Relaxed structures: In2GaAl2As5

Films of In2GaAl2As5 with (010) faces were cut to different thicknesses. Each has the bulk's composition, and bare surfaces. Indices refer to the conventional cell of the ordered crystal (Cm). The in-plane lattice was held at the bulk's, and all atoms relaxed.

In2GaAl2As5 (Cm), relaxed in PBE (GPAW):
{"group": "Cm", "cell": {"a": 13.856, "b": 4.177, "c": 10.234, "beta": 119.43}, "sites": [["Al", "2a", 0.1012, 0.5, 0.3946], ["Al", "2a", 0.4993, 0.5, 0.0003], ["As", "2a", 0.0906, 0.5, 0.1442], ["As", "2a", 0.1982, 0, 0.5312], ["As", "2a", 0.3066, 0.5, 0.9524], ["As", "2a", 0.4135, 0, 0.3707], ["As", "2a", 0.4919, 0.5, 0.7522], ["Ga", "2a", 0.3997, 0, 0.6051], ["In", "2a", 0.1968, 0, 0.7908], ["In", "2a", 0.3022, 0.5, 0.2084]]}

The (010) surface of In2GaAl2As5 (Cm), 4.2 Å film, relaxed in PBE (GPAW):
20
Lattice="12.5443 0 0 -2.7939 9.8452 0 0 0 15.0887" pbc="T T F"
As 6.692 6.394 6.101
As 1.193 8.288 6.242
As 11.077 0.665 6.279
As 5.402 2.633 6.28
As -0.36 4.544 6.313
Al 5.101 4.896 7.221
In 6.471 8.801 7.181
In 3.721 0.851 7.306
Al 10.672 2.862 7.31
Ga -0.518 6.829 7.277
Ga 7.151 1.907 7.812
In 8.596 5.774 7.782
Al 3.002 7.785 7.779
In 1.596 3.879 7.907
Al -2.568 9.818 7.867
As 8.862 3.365 8.847
As 3.408 5.588 8.81
As 10.277 7.556 8.809
As 4.515 9.467 8.776
As 1.816 1.472 8.988

The (010) surface of In2GaAl2As5 (Cm), 6.3 Å film, relaxed in PBE (GPAW):
30
Lattice="12.5443 0 0 -2.7939 9.8452 0 0 0 17.1774" pbc="T T F"
As -0.144 4.478 6.206
As 6.913 6.324 6.156
As 11.274 0.578 6.321
As 5.712 2.568 6.297
As 1.443 8.158 6.316
In 3.754 0.865 6.826
In 6.42 8.831 6.824
Al 5.109 4.868 6.928
Ga -0.534 6.803 6.935
Al 10.686 2.879 6.952
Al 12.286 0.136 8.589
As 1.844 1.486 8.589
Ga 6.705 2.092 8.589
As 8.902 3.395 8.589
In 1.105 4.052 8.589
As 3.383 5.528 8.589
In 8.099 5.964 8.589
As 10.277 7.553 8.589
Al 2.521 7.912 8.589
As 4.507 9.47 8.589
Al 10.686 2.879 10.226
Al 5.109 4.868 10.249
Ga -0.534 6.803 10.242
In 3.754 0.865 10.352
In 6.42 8.831 10.354
As 11.274 0.578 10.856
As 5.712 2.568 10.88
As 1.443 8.158 10.862
As -0.144 4.478 10.972
As 6.913 6.324 11.021

The (010) surface of In2GaAl2As5 (Cm), 8.4 Å film, relaxed in PBE (GPAW):
40
Lattice="12.5443 0 0 -2.7939 9.8452 0 0 0 19.266" pbc="T T F"
As 6.901 6.32 6.113
As -0.178 4.482 6.184
As 11.278 0.575 6.297
As 5.703 2.571 6.301
As 1.462 8.161 6.286
In 6.484 8.804 6.933
In 3.809 0.838 6.963
Al 5.17 4.855 7.041
Ga -0.463 6.793 7.025
Al 10.74 2.846 7.067
In 1.211 4.032 8.43
In 8.246 5.914 8.397
Al 12.393 0.079 8.462
Ga 6.806 2.059 8.489
Al 2.632 7.879 8.465
As 1.892 1.471 8.646
As 10.367 7.533 8.648
As 4.574 9.455 8.628
As 8.971 3.352 8.69
As 3.448 5.511 8.67
As 11.117 0.588 10.596
As 5.492 2.61 10.618
As -0.301 4.532 10.638
As 6.767 6.393 10.62
As 1.302 8.275 10.576
Al 10.302 2.956 10.801
Al 4.724 5.002 10.804
Ga -0.863 6.982 10.777
In 6.086 8.955 10.836
In 3.371 0.991 10.869
Ga 7.206 1.87 12.241
Al 3.071 7.769 12.199
Al -2.499 9.777 12.225
In 1.609 3.882 12.333
In 8.684 5.76 12.303
As 9.131 3.238 12.981
As 3.609 5.497 12.969
As -1.966 7.493 12.965
As 4.697 9.405 13.082
As 2.026 1.398 13.153
